Relaxed structures: Sc4Y3N7

In Sc4Y3N7, one Sc atom in 12 (site 1 of 2) was replaced by Ca, Mn or Zr. All runs used one cell of 42 atoms, in which the atoms and the lattice relaxed.

Sc4Y3N7 (C2/m), relaxed in PBEsol:
{"group": "C2/m", "cell": {"a": 10.884, "b": 3.292, "c": 9.847, "beta": 95.46}, "sites": [["N", "2a", 0, 0, 0], ["N", "4i", 0.0645, 0.5, 0.2711], ["N", "4i", 0.1426, 0, 0.5793], ["N", "4i", 0.2134, 0.5, 0.8668], ["Sc", "4i", 0.0705, 0, 0.7958], ["Sc", "4i", 0.1422, 0.5, 0.0658], ["Y", "2d", 0, 0.5, 0.5], ["Y", "4i", 0.2138, 0, 0.3477]]}

Ca substituting for Sc (site 1 of 2) in Sc4Y3N7 (C2/m), 1 in 12, relaxed in PBEsol:
42
Lattice="-5.466 -4.9559 -0.0083 -5.466 4.9559 -0.0083 0.9788 0 -9.8357" pbc="T T T"
N -4.423 -1.73 -9.813
N 0.976 0 -9.834
N -4.423 1.73 -9.813
Sc -3.007 -3.303 -9.194
Sc -2.993 0 -9.186
Sc -3.007 3.303 -9.194
N -1.464 -1.646 -8.525
N -1.464 1.646 -8.525
N -6.985 0 -8.433
Sc -5.464 -1.653 -7.835
Sc 0.004 0 -7.817
Sc -5.464 1.653 -7.835
N -4.053 -3.305 -7.152
N -4.032 0 -7.205
N -4.053 3.305 -7.152
Y -2.492 -1.655 -6.418
Y -7.963 0 -6.414
Y -2.492 1.655 -6.418
N -6.455 -1.66 -5.705
N -0.986 0 -5.708
N -6.455 1.66 -5.705
Y -4.979 -3.301 -4.926
Y -4.972 0 -4.929
Y -4.979 3.301 -4.926
N -3.473 -1.657 -4.186
N -3.473 1.657 -4.186
N -8.982 0 -4.114
Y -7.462 -1.654 -3.428
Y -2.002 0 -3.425
Y -7.462 1.654 -3.428
N -5.855 0 -2.796
N -5.926 -3.31 -2.679
N -5.926 3.31 -2.679
Sc -4.486 -1.661 -2.005
Sc -9.971 0 -2.034
Sc -4.486 1.661 -2.005
N -8.542 -1.733 -1.36
N -8.542 1.733 -1.36
N -3.003 0 -1.314
Sc -6.956 -3.315 -0.654
Ca -6.954 0 -0.675
Sc -6.956 3.315 -0.654

Mn substituting for Sc (site 1 of 2) in Sc4Y3N7 (C2/m), 1 in 12, spin-polarized, relaxed in PBEsol:
42
Lattice="-5.416 -4.9202 -0.0198 -5.4161 4.9202 -0.0198 0.949 0 -9.7403" pbc="T T T"
N -9.878 0.003 -9.778
Sc -2.976 -3.292 -9.104
Sc -3.03 0.003 -9.118
Sc -2.976 3.299 -9.104
N -6.884 0.003 -8.564
N -1.505 -1.654 -8.455
N -1.505 1.661 -8.455
Sc -5.435 -1.63 -7.788
Sc -0.02 0.003 -7.753
Sc -5.435 1.637 -7.787
N -4.028 -3.277 -7.13
N -4.047 0.003 -7.109
N -4.028 3.284 -7.131
Y -2.489 -1.638 -6.359
Y -7.9 0.003 -6.387
Y -2.489 1.644 -6.359
N -6.418 -1.63 -5.666
N -6.418 1.637 -5.666
N -1.001 0.003 -5.646
Y -4.945 -3.276 -4.886
Y -4.949 0.003 -4.896
Y -4.945 3.282 -4.886
N -3.486 -1.636 -4.078
N -8.88 0.003 -4.141
N -3.486 1.643 -4.078
Y -7.401 -1.627 -3.397
Y -1.983 0.003 -3.384
Y -7.401 1.634 -3.397
N -5.851 -3.264 -2.645
N -5.885 0.003 -2.569
N -5.851 3.271 -2.645
Sc -4.485 -1.604 -2.007
Sc -9.855 0.003 -2.011
Sc -4.485 1.611 -2.007
N -8.322 -1.542 -1.285
N -3.006 0.003 -1.307
N -8.321 1.548 -1.285
Sc -6.889 -3.255 -0.662
Mn -6.938 0.004 -0.66
Sc -6.889 3.262 -0.662
N -5.474 -1.581 -0.035
N -5.474 1.588 -0.035

Zr substituting for Sc (site 1 of 2) in Sc4Y3N7 (C2/m), 1 in 12, relaxed in PBEsol:
42
Lattice="-5.4406 -4.9346 -0.015 -5.4406 4.9346 -0.015 0.9622 0 -9.8029" pbc="T T T"
N 0.96 0 -9.802
Sc -3.007 -3.284 -9.158
Sc -2.978 0 -9.157
Sc -3.007 3.284 -9.158
N -1.498 -1.642 -8.505
N -6.932 0 -8.523
N -1.498 1.642 -8.505
Sc -5.446 -1.654 -7.791
Sc -0.007 0 -7.8
Sc -5.446 1.654 -7.791
N -4.04 -3.287 -7.165
N -4.041 0 -7.155
N -4.04 3.287 -7.165
Y -2.49 -1.642 -6.401
Y -7.934 0 -6.414
Y -2.49 1.642 -6.401
N -6.434 -1.645 -5.703
N -0.995 0 -5.683
N -6.434 1.645 -5.703
Y -4.959 -3.292 -4.917
Y -4.958 0 -4.922
Y -4.959 3.292 -4.917
N -8.922 0 -4.151
N -3.488 -1.645 -4.123
N -3.488 1.645 -4.123
Y -7.428 -1.651 -3.453
Y -7.428 1.651 -3.453
Y -1.989 0 -3.418
N -5.873 -3.29 -2.672
N -5.888 0 -2.66
N -5.873 3.29 -2.672
Sc -4.464 -1.649 -2.031
Sc -9.922 0 -2.044
Sc -4.464 1.649 -2.031
N -8.404 -1.62 -1.32
N -2.985 0 -1.317
N -8.404 1.62 -1.32
Sc -6.922 -3.302 -0.667
Zr -6.924 0 -0.665
Sc -6.922 3.302 -0.667
N -5.459 -1.626 -0.024
N -5.459 1.626 -0.024

Zr substituting for Sc (site 1 of 2) in Sc4Y3N7 (C2/m), 1 in 12, relaxed in r2SCAN:
42
Lattice="-5.4824 -4.9723 -0.017 -5.4824 4.9723 -0.017 0.9663 0 -9.8758" pbc="T T T"
Sc -3.033 -3.307 -9.23
Sc -3 0 -9.23
Sc -3.033 3.307 -9.23
N -1.509 -1.654 -8.57
N -6.983 0 -8.594
N -1.509 1.654 -8.57
Sc -5.481 -1.669 -7.85
Sc -0.002 0 -7.859
Sc -5.481 1.669 -7.85
N -4.068 -3.312 -7.223
N -4.07 0 -7.208
N -4.068 3.312 -7.223
Y -2.503 -1.654 -6.453
Y -7.99 0 -6.466
Y -2.503 1.654 -6.453
N -6.483 -1.657 -5.748
N -1.002 0 -5.725
N -6.483 1.657 -5.748
Y -4.998 -3.318 -4.955
Y -4.997 0 -4.961
Y -4.998 3.318 -4.955
N -3.519 -1.658 -4.153
N -8.992 0 -4.19
N -3.519 1.658 -4.153
Y -7.494 -1.664 -3.48
Y -7.494 1.664 -3.48
Y -2.012 0 -3.442
N -5.923 -3.315 -2.694
N -5.941 0 -2.678
N -5.923 3.315 -2.694
Sc -10.009 0 -2.06
Sc -4.508 -1.662 -2.048
Sc -4.508 1.662 -2.048
N -8.472 -1.63 -1.332
N -3.012 0 -1.325
N -8.472 1.63 -1.332
Sc -6.979 -3.329 -0.671
Zr -6.981 0 -0.669
Sc -6.979 3.329 -0.671
N -5.502 -1.636 -0.026
N -0.003 0 0
N -5.502 1.636 -0.026
